Relaxed structures: MgZnO2

In MgZnO2, one Mg atom in 8 (site 4 of 4) was replaced by Cu or La. All runs used one cell of 32 atoms, in which the atoms and the lattice relaxed.

Cu substituting for Mg (site 4 of 4) in MgZnO2 (Cm), 1 in 8, spin-polarized, relaxed in r2SCAN:
32
Lattice="1.4164 -3.2836 -5.399 1.416 3.2832 -5.3989 10.6296 1.641 0.0252" pbc="T T T"
Zn 10.501 1.624 -9.642
O 12.429 1.637 -9.138
Zn 7.551 1.617 -8.541
Mg 4.84 -0.002 -8.336
O 9.451 1.631 -7.984
O 6.723 -0.001 -7.797
Zn 12.496 1.626 -7.164
Mg 9.812 3.284 -7.001
Mg 9.73 -0.002 -6.947
O 3.788 -0.005 -6.667
O 11.649 -0.004 -6.429
O 11.699 3.286 -6.447
Mg 6.894 3.283 -5.886
Cu 6.76 0 -5.695
Zn 4.129 -1.648 -5.623
Zn 4.119 1.647 -5.632
O 8.708 -0.001 -5.251
O 8.781 3.283 -5.328
O 6.068 -1.699 -5.13
O 6.061 1.698 -5.134
Mg 11.792 -0.003 -4.47
Mg 11.793 3.285 -4.486
Zn 9.087 1.658 -4.244
O 3.065 -1.646 -3.971
O 3.065 1.646 -3.975
O 11.015 1.644 -3.745
Zn 6.133 1.665 -3.147
Mg 3.431 0.002 -2.965
O 8.033 1.651 -2.589
O 5.334 0 -2.443
Zn 11.088 1.656 -1.771
O 2.388 0.005 -1.292

Cu substituting for Mg (site 4 of 4) in MgZnO2 (Cm), 1 in 8, spin-polarized, relaxed in PBEsol:
32
Lattice="1.4299 -3.2619 -5.4103 1.4291 3.2626 -5.4109 10.6963 1.6299 0.0165" pbc="T T T"
Zn 10.582 1.622 -9.679
O 12.5 1.628 -9.162
Zn 7.614 1.644 -8.569
Mg 4.883 0.001 -8.344
O 9.512 1.629 -8.035
O 6.796 0.001 -7.823
Zn 12.585 1.624 -7.194
Mg 9.832 -0.002 -7.001
Mg 9.873 3.263 -7.015
O 3.803 -0.002 -6.689
O 11.741 -0.004 -6.461
O 11.766 3.264 -6.463
Cu 6.885 0.001 -5.84
Mg 6.91 3.262 -5.849
Zn 4.147 -1.623 -5.62
Zn 4.142 1.624 -5.624
O 8.816 -0.002 -5.306
O 8.82 3.26 -5.343
O 6.07 -1.64 -5.117
O 6.065 1.641 -5.121
Mg 11.867 -0.003 -4.495
Mg 11.873 3.263 -4.498
Zn 9.156 1.637 -4.267
O 3.076 -1.634 -3.974
O 3.079 1.634 -3.974
O 11.076 1.632 -3.75
Zn 6.182 1.619 -3.161
Mg 3.452 0 -2.95
O 8.08 1.631 -2.628
O 5.355 0 -2.404
Zn 0.476 0.007 -1.797
O 2.397 0.002 -1.277

La substituting for Mg (site 4 of 4) in MgZnO2 (Cm), 1 in 8, relaxed in r2SCAN:
32
Lattice="1.4868 -3.3398 -5.4976 1.4938 3.3446 -5.4986 10.8322 1.6825 -0.0685" pbc="T T T"
Zn 10.914 1.623 -9.863
O 12.83 1.666 -9.372
Zn 7.749 1.662 -8.689
Mg 4.884 0.014 -8.594
O 9.71 1.68 -8.253
O 6.83 0.007 -8.127
Zn 2.047 0.025 -7.307
Mg 10.193 0.02 -7.245
Mg 10.046 3.356 -7.206
O 4.027 0.009 -6.784
O 12.067 0.027 -6.675
O 11.969 3.349 -6.663
Mg 6.995 3.346 -5.964
La 7.027 -0.012 -5.884
Zn 4.086 -1.715 -5.74
Zn 4.136 1.723 -5.739
O 8.948 3.369 -5.515
O 9.316 0.008 -5.44
O 6.02 -1.858 -5.138
O 6.057 1.853 -5.138
Mg 11.973 0.027 -4.683
Mg 12.065 3.346 -4.674
Zn 9.384 1.752 -4.384
O 3.064 -1.65 -4.067
O 3.122 1.658 -4.063
O 11.285 1.714 -3.9
Zn 6.256 1.685 -3.188
Mg 3.47 -0.004 -3.038
O 8.217 1.694 -2.746
O 5.416 0.001 -2.465
Zn 11.324 1.664 -1.915
O 2.419 -0.006 -1.349

La substituting for Mg (site 4 of 4) in MgZnO2 (Cm), 1 in 8, relaxed in PBEsol:
32
Lattice="1.482 -3.3417 -5.4882 1.4883 3.3456 -5.4888 10.8307 1.6821 -0.0584" pbc="T T T"
Zn 10.901 1.624 -9.85
O 12.81 1.665 -9.347
Zn 7.741 1.661 -8.66
Mg 4.885 0.013 -8.573
O 9.698 1.68 -8.246
O 6.833 0.006 -8.084
Zn 2.04 0.022 -7.296
Mg 10.18 0.017 -7.24
Mg 10.042 3.355 -7.198
O 4.015 0.008 -6.764
O 12.058 0.024 -6.661
O 11.966 3.348 -6.652
Mg 6.993 3.348 -5.941
La 7.016 -0.01 -5.848
Zn 4.083 -1.714 -5.726
Zn 4.13 1.722 -5.726
O 8.951 3.368 -5.499
O 9.294 0.007 -5.432
O 6.011 -1.854 -5.117
O 6.046 1.85 -5.117
Mg 11.969 0.024 -4.667
Mg 12.055 3.346 -4.66
Zn 9.379 1.749 -4.379
O 3.062 -1.652 -4.057
O 3.117 1.66 -4.052
O 11.273 1.711 -3.883
Zn 6.253 1.686 -3.167
Mg 3.473 -0.004 -3.03
O 8.211 1.69 -2.749
O 5.421 0.001 -2.455
Zn 11.323 1.664 -1.901
O 2.417 -0.004 -1.338
